Relaxed structures: Ba3Sr2Pt

The outermost plane of Ba on both faces of a (100) film of Ba3Sr2Pt was replaced by Ca, Rb or La. The film has 24 atoms in its cell. They relaxed, at the in-plane lattice that an earlier step gave it.

A (100) film of Ba3Sr2Pt, about 9 Å thick (on the ordered crystal's own axes), relaxed in PBEsol:
24
Lattice="21.87 0 0 0 6.1559 0 0 0 19.5889" pbc="T T F"
Ba 2.191 3.078 6.394
Ba 10.935 3.078 6.431
Ba 19.679 3.078 6.394
Pt 10.935 0 6.717
Sr 6.577 3.078 6.754
Sr 15.293 3.078 6.754
Pt 0 3.078 8.391
Ba 0 0 8.601
Sr 4.428 0 8.759
Ba 8.879 0 8.815
Ba 12.991 0 8.815
Sr 17.442 0 8.759
Ba 2.056 3.078 10.773
Sr 6.507 3.078 10.829
Sr 15.363 3.078 10.829
Ba 19.814 3.078 10.773
Ba 10.935 3.078 10.988
Pt 10.935 0 11.198
Sr 4.358 0 12.835
Sr 17.512 0 12.835
Pt 0 3.078 12.871
Ba 0 0 13.158
Ba 8.744 0 13.194
Ba 13.126 0 13.194

A (100) film of Ba3Sr2Pt, about 9 Å thick (on the ordered crystal's own axes), with Ca for the outermost Ba, relaxed in PBEsol:
24
Lattice="21.87 0 0 0 6.1559 0 0 0 19.7782" pbc="T T F"
Pt 10.935 0 6.762
Sr 6.552 3.078 6.797
Sr 15.318 3.078 6.797
Ca 2.155 3.078 6.89
Ca 10.935 3.078 6.861
Ca 19.715 3.078 6.89
Ba 0 0 8.637
Pt 0 3.078 8.568
Sr 4.393 0 8.838
Ba 8.901 0 8.807
Ba 12.969 0 8.807
Sr 17.477 0 8.838
Sr 6.542 3.078 10.94
Sr 15.328 3.078 10.94
Ba 2.034 3.078 10.971
Ba 19.836 3.078 10.971
Ba 10.935 3.078 11.141
Pt 10.935 0 11.211
Ca 0 0 12.918
Ca 8.78 0 12.888
Ca 13.09 0 12.888
Sr 4.383 0 12.981
Sr 17.487 0 12.981
Pt 0 3.078 13.016

A (100) film of Ba3Sr2Pt, about 9 Å thick (on the ordered crystal's own axes), with Rb for the outermost Ba, relaxed in PBEsol:
24
Lattice="21.87 0 0 0 6.1559 0 0 0 19.7782" pbc="T T F"
Rb 10.935 3.078 6.015
Rb 2.275 3.078 6.155
Rb 19.595 3.078 6.155
Sr 6.713 3.078 6.879
Sr 15.157 3.078 6.879
Pt 10.935 0 7.014
Pt 0 3.078 8.542
Ba 0 0 8.76
Sr 4.479 0 8.823
Sr 17.391 0 8.823
Ba 8.897 0 9.001
Ba 12.973 0 9.001
Ba 2.038 3.078 10.777
Ba 19.832 3.078 10.777
Sr 6.456 3.078 10.955
Ba 10.935 3.078 11.018
Sr 15.414 3.078 10.955
Pt 10.935 0 11.236
Pt 0 3.078 12.764
Sr 4.222 0 12.899
Sr 17.648 0 12.899
Rb 8.66 0 13.623
Rb 13.21 0 13.623
Rb 0 0 13.763

A (100) film of Ba3Sr2Pt, about 9 Å thick (on the ordered crystal's own axes), with La for the outermost Ba, relaxed in PBEsol:
24
Lattice="21.87 0 0 0 6.1559 0 0 0 19.7782" pbc="T T F"
Pt 10.935 0 6.569
La 10.935 3.078 6.633
Sr 6.367 3.078 6.736
Sr 15.503 3.078 6.736
La 2.007 3.078 7.006
La 19.863 3.078 7.006
Ba 8.785 0 8.566
Ba 13.085 0 8.566
Pt 0 3.078 8.823
Ba 0 0 8.942
Sr 4.272 0 8.862
Sr 17.598 0 8.862
Ba 10.935 3.078 10.836
Sr 6.663 3.078 10.916
Sr 15.207 3.078 10.916
Pt 10.935 0 10.956
Ba 2.15 3.078 11.212
Ba 19.72 3.078 11.212
La 8.928 0 12.773
La 12.942 0 12.773
Sr 4.568 0 13.043
Sr 17.302 0 13.043
La 0 0 13.145
Pt 0 3.078 13.21
